Relaxed structures: Pb6SnSe4Te3

In Pb6SnSe4Te3, one Pb atom in 18 (site 3 of 6) was replaced by Al, Sb or Bi. All runs used one cell of 42 atoms, in which the atoms and the lattice relaxed.

Pb6SnSe4Te3 (Cm), relaxed in PBEsol (our DFT code):
{"group": "Cm", "cell": {"a": 7.616, "b": 4.403, "c": 25.297, "beta": 95.84}, "sites": [["Pb", "2a", 0.1434, 0, 0.4298], ["Pb", "2a", 0.2132, 0.5, 0.14], ["Pb", "2a", 0.2828, 0, 0.8496], ["Pb", "2a", 0.3619, 0.5, 0.5845], ["Pb", "2a", 0.4317, 0, 0.2943], ["Pb", "2a", 0.4946, 0.5, 0.9856], ["Se", "2a", 0.139, 0.5, 0.9179], ["Se", "2a", 0.2179, 0, 0.6522], ["Se", "2a", 0.2874, 0.5, 0.3617], ["Se", "2a", 0.4268, 0.5, 0.781], ["Sn", "2a", 0.0722, 0.5, 0.7169], ["Te", "2a", 0.0026, 0.5, 0.5068], ["Te", "2a", 0.0724, 0, 0.2168], ["Te", "2a", 0.354, 0, 0.0629]]}

Pb6SnSe4Te3 (Cm), relaxed in LDA (CP2K):
{"group": "Cm", "cell": {"a": 7.51, "b": 4.343, "c": 24.939, "beta": 95.86}, "sites": [["Pb", "2a", 0.0053, 0, 0.0141], ["Pb", "2a", 0.0683, 0.5, 0.7058], ["Pb", "2a", 0.1384, 0, 0.4162], ["Pb", "2a", 0.2169, 0.5, 0.1496], ["Pb", "2a", 0.2868, 0, 0.8599], ["Pb", "2a", 0.3568, 0.5, 0.5707], ["Se", "2a", 0.0729, 0, 0.2181], ["Se", "2a", 0.2127, 0, 0.6386], ["Se", "2a", 0.2824, 0.5, 0.3485], ["Se", "2a", 0.3609, 0, 0.0816], ["Sn", "2a", 0.4277, 0, 0.283], ["Te", "2a", 0.1459, 0.5, 0.937], ["Te", "2a", 0.4275, 0.5, 0.783], ["Te", "2a", 0.4976, 0, 0.4938]]}

Al substituting for Pb (site 3 of 6) in Pb6SnSe4Te3 (Cm), 1 in 18, relaxed in PBEsol (our DFT code):
42
Lattice="-6.5738 -3.8099 -0.0001 -6.5613 3.7881 -0.0002 2.1864 -1.2623 -24.986" pbc="T T T"
Pb -6.569 -1.301 -24.678
Pb -2.171 -1.259 -24.678
Pb 2.151 -1.242 -24.682
Se -4.366 -2.527 -22.967
Se -6.568 1.234 -22.968
Se -2.203 1.272 -22.969
Pb 0 0 -21.253
Pb -8.755 -0.02 -21.247
Pb -4.373 -0.006 -21.247
Se -6.575 -1.289 -19.5
Se -2.183 -1.259 -19.5
Se -4.373 2.525 -19.5
Sn -4.377 -2.548 -17.903
Sn -6.556 1.255 -17.903
Sn -2.172 1.254 -17.911
Se -8.755 0.001 -16.251
Se -4.391 -0.017 -16.251
Se 0.012 -0.007 -16.248
Pb -6.556 -1.272 -14.576
Pb -2.189 -1.284 -14.576
Pb -4.363 2.519 -14.569
Te -4.387 -2.546 -12.606
Te -6.562 1.262 -12.606
Te -2.176 1.256 -12.49
Pb -8.752 -0.008 -10.671
Pb -4.382 -0.014 -10.671
Pb 0.031 -0.018 -10.644
Se -6.855 -1.446 -8.807
Se -2.188 -0.938 -8.807
Se -4.116 2.376 -8.832
Al -2.204 1.273 -7.451
Pb -4.385 -2.528 -7.333
Pb -6.577 1.252 -7.334
Te -8.767 -0.233 -5.607
Te -4.194 0.11 -5.607
Te -0.182 0.105 -5.587
Pb -2.196 -1.337 -3.587
Pb -6.514 -1.239 -3.587
Pb -4.459 2.575 -3.607
Te -2.194 1.267 -1.749
Te -4.388 -2.544 -1.616
Te -6.565 1.262 -1.616

Al substituting for Pb (site 3 of 6) in Pb6SnSe4Te3 (Cm), 1 in 18, relaxed in LDA (CP2K):
42
Lattice="-6.4872 -3.7572 0.0018 -6.4769 3.7395 0.0036 2.1691 -1.2523 -24.6592" pbc="T T T"
Pb -6.469 -1.286 -24.357
Pb -2.131 -1.251 -24.359
Pb 2.142 -1.237 -24.364
Se -4.302 -2.498 -22.667
Se -6.475 1.218 -22.666
Se -2.162 1.248 -22.671
Pb -8.629 -0.025 -20.989
Pb -4.303 -0.011 -20.991
Pb 0.014 -0.008 -20.996
Se -6.481 -1.271 -19.263
Se -2.15 -1.249 -19.265
Se -4.311 2.489 -19.263
Sn -4.307 -2.518 -17.675
Sn -6.46 1.232 -17.673
Sn -2.134 1.232 -17.677
Se -8.636 -0.003 -16.018
Se -4.326 -0.016 -16.02
Se 0.013 -0.007 -16.017
Pb -6.458 -1.256 -14.372
Pb -2.151 -1.276 -14.373
Pb -4.304 2.485 -14.363
Te -4.326 -2.513 -12.428
Te -6.474 1.245 -12.427
Te -2.146 1.239 -12.327
Pb -8.633 -0.014 -10.527
Pb -4.315 -0.014 -10.529
Pb 0.031 -0.018 -10.506
Se -6.747 -1.414 -8.699
Se -2.159 -0.946 -8.701
Se -4.081 2.356 -8.723
Al -2.172 1.254 -7.338
Pb -4.325 -2.495 -7.241
Pb -6.489 1.235 -7.239
Te -8.653 -0.199 -5.51
Te -4.164 0.097 -5.512
Te -0.159 0.092 -5.496
Pb -2.165 -1.314 -3.534
Pb -6.431 -1.225 -3.532
Pb -4.39 2.534 -3.55
Te -2.164 1.249 -1.703
Te -4.332 -2.508 -1.587
Te -6.481 1.248 -1.586

Sb substituting for Pb (site 3 of 6) in Pb6SnSe4Te3 (Cm), 1 in 18, relaxed in PBEsol (our DFT code):
42
Lattice="-6.5853 -3.7881 0.0127 -6.5974 3.809 0.0254 2.2721 -1.3118 -25.1924" pbc="T T T"
Pb -6.52 -1.298 -24.793
Pb -2.123 -1.302 -24.806
Pb -4.327 2.498 -24.786
Se -4.326 -2.568 -23.127
Se -6.524 1.242 -23.114
Se -2.127 1.228 -23.131
Pb -8.729 -0.02 -21.352
Pb -4.335 -0.028 -21.364
Pb 0.06 -0.034 -21.384
Se -6.531 -1.285 -19.651
Se -2.141 -1.298 -19.664
Se -4.338 2.504 -19.651
Sn -4.335 -2.553 -18.035
Sn -6.542 1.242 -18.022
Sn -2.153 1.243 -18.033
Se -8.743 -0.013 -16.398
Se -4.348 -0.019 -16.411
Se 0.046 -0.027 -16.415
Pb -6.547 -1.283 -14.695
Pb -2.15 -1.285 -14.708
Pb -4.358 2.516 -14.701
Te -4.354 -2.547 -12.74
Te -2.161 1.248 -12.697
Te -6.556 1.257 -12.728
Pb -8.755 0.014 -10.788
Pb -4.377 -0.021 -10.801
Pb 0.046 -0.027 -10.817
Se -6.661 -1.326 -9.029
Se -2.17 -1.165 -9.042
Se -4.271 2.466 -9.024
Pb -4.368 -2.539 -7.416
Pb -6.57 1.264 -7.404
Sb -2.174 1.255 -7.374
Te -0.058 0.033 -5.56
Te -8.773 -0.074 -5.526
Te -4.31 0.038 -5.538
Pb -2.187 -1.289 -3.522
Pb -6.562 -1.25 -3.509
Pb -4.397 2.539 -3.495
Te -4.384 -2.528 -1.611
Te -6.588 1.273 -1.599
Te -2.192 1.266 -1.644

Sb substituting for Pb (site 3 of 6) in Pb6SnSe4Te3 (Cm), 1 in 18, relaxed in LDA (CP2K):
42
Lattice="-6.463 -3.7122 0.0177 -6.4796 3.741 0.0354 2.2604 -1.305 -25.1252" pbc="T T T"
Pb -6.37 -1.283 -24.721
Pb -2.057 -1.295 -24.739
Pb -4.213 2.433 -24.711
Se -4.229 -2.524 -23.069
Se -6.392 1.213 -23.051
Se -2.078 1.2 -23.073
Pb 0.104 -0.06 -21.344
Pb -8.528 -0.039 -21.303
Pb -4.214 -0.048 -21.321
Se -6.405 -1.265 -19.613
Se -2.09 -1.274 -19.631
Se -4.252 2.455 -19.615
Sn -4.2 -2.533 -17.98
Sn -6.37 1.192 -17.963
Sn -2.054 1.186 -17.981
Se 0.056 -0.032 -16.353
Se -8.574 -0.01 -16.324
Se -4.262 -0.022 -16.342
Pb -6.392 -1.273 -14.625
Pb -2.077 -1.281 -14.642
Pb -4.247 2.452 -14.631
Te -4.267 -2.501 -12.694
Te -6.43 1.233 -12.676
Te -2.115 1.221 -12.663
Pb -4.277 -0.026 -10.761
Pb 0.058 -0.033 -10.783
Pb -8.579 0.005 -10.743
Se -6.511 -1.281 -9.024
Se -2.129 -1.174 -9.041
Se -4.218 2.435 -9.011
Pb -4.278 -2.492 -7.389
Pb -6.444 1.239 -7.372
Sb -2.133 1.232 -7.338
Te -8.616 -0.037 -5.483
Te -4.259 0.027 -5.5
Te -0.037 0.022 -5.535
Pb -2.145 -1.25 -3.501
Pb -6.453 -1.23 -3.484
Pb -4.305 2.486 -3.46
Te -4.311 -2.471 -1.608
Te -2.162 1.248 -1.619
Te -6.478 1.256 -1.591

Bi substituting for Pb (site 3 of 6) in Pb6SnSe4Te3 (Cm), 1 in 18, relaxed in PBEsol (our DFT code):
42
Lattice="-6.5656 -3.7709 0.0158 -6.5827 3.8005 0.0317 2.2853 -1.3194 -25.4268" pbc="T T T"
Pb -6.486 -1.29 -25.001
Pb -2.108 -1.309 -25.017
Pb -4.295 2.48 -24.995
Se -4.294 -2.564 -23.323
Se -6.493 1.23 -23.307
Se -2.11 1.218 -23.328
Pb -4.31 -0.033 -21.554
Pb 0.075 -0.044 -21.573
Pb -8.692 -0.022 -21.538
Se -6.501 -1.288 -19.824
Se -2.118 -1.297 -19.84
Se -4.318 2.493 -19.824
Sn -4.31 -2.551 -18.206
Sn -6.511 1.237 -18.19
Sn -2.13 1.23 -18.202
Se -8.707 -0.014 -16.553
Se -4.324 -0.023 -16.569
Se 0.058 -0.034 -16.582
Pb -2.133 -1.292 -14.859
Pb -4.337 2.504 -14.851
Pb -6.514 -1.278 -14.843
Te -4.331 -2.542 -12.88
Te -6.529 1.25 -12.864
Te -2.148 1.24 -12.848
Pb -8.724 0.006 -10.915
Pb -4.35 -0.019 -10.931
Pb 0.043 -0.025 -10.95
Se -6.601 -1.303 -9.151
Se -2.155 -1.203 -9.167
Se -4.288 2.475 -9.144
Pb -4.349 -2.53 -7.478
Pb -6.549 1.26 -7.462
Bi -2.167 1.251 -7.442
Te -0.016 0.009 -5.571
Te -8.745 -0.031 -5.532
Te -4.328 0.017 -5.548
Pb -6.561 -1.254 -3.505
Pb -2.177 -1.262 -3.521
Pb -4.371 2.523 -3.496
Te -4.37 -2.518 -1.609
Te -6.57 1.273 -1.593
Te -2.188 1.263 -1.617

Bi substituting for Pb (site 3 of 6) in Pb6SnSe4Te3 (Cm), 1 in 18, relaxed in LDA (CP2K):
42
Lattice="-6.4642 -3.7148 0.0176 -6.4792 3.7408 0.0352 2.2604 -1.3051 -25.1937" pbc="T T T"
Pb -6.377 -1.275 -24.767
Pb -2.07 -1.295 -24.784
Pb -4.216 2.434 -24.76
Se -4.22 -2.532 -23.124
Se -6.381 1.206 -23.107
Se -2.065 1.192 -23.131
Pb -4.235 -0.038 -21.367
Pb 0.082 -0.047 -21.388
Pb -8.549 -0.028 -21.349
Se -6.391 -1.274 -19.67
Se -2.077 -1.283 -19.688
Se -4.241 2.449 -19.671
Sn -4.235 -2.518 -18.031
Sn -6.401 1.212 -18.013
Sn -2.089 1.206 -18.026
Se -8.565 -0.021 -16.386
Se -4.249 -0.028 -16.403
Se 0.065 -0.037 -16.416
Pb -6.405 -1.264 -14.676
Pb -2.093 -1.277 -14.694
Pb -4.264 2.462 -14.683
Te -4.257 -2.508 -12.75
Te -6.421 1.226 -12.732
Te -2.106 1.216 -12.735
Pb -8.583 -0.005 -10.796
Pb -4.272 -0.02 -10.813
Pb 0.042 -0.024 -10.834
Se -6.467 -1.273 -9.087
Se -2.116 -1.218 -9.104
Se -4.238 2.447 -9.076
Pb -4.278 -2.495 -7.406
Pb -6.443 1.237 -7.389
Bi -2.13 1.23 -7.35
Te -8.604 -0.012 -5.471
Te -4.277 0.002 -5.489
Te 0.008 -0.005 -5.518
Pb -6.468 -1.242 -3.46
Pb -2.143 -1.233 -3.477
Pb -4.292 2.478 -3.448
Te -4.3 -2.481 -1.604
Te -6.466 1.25 -1.586
Te -2.153 1.243 -1.593
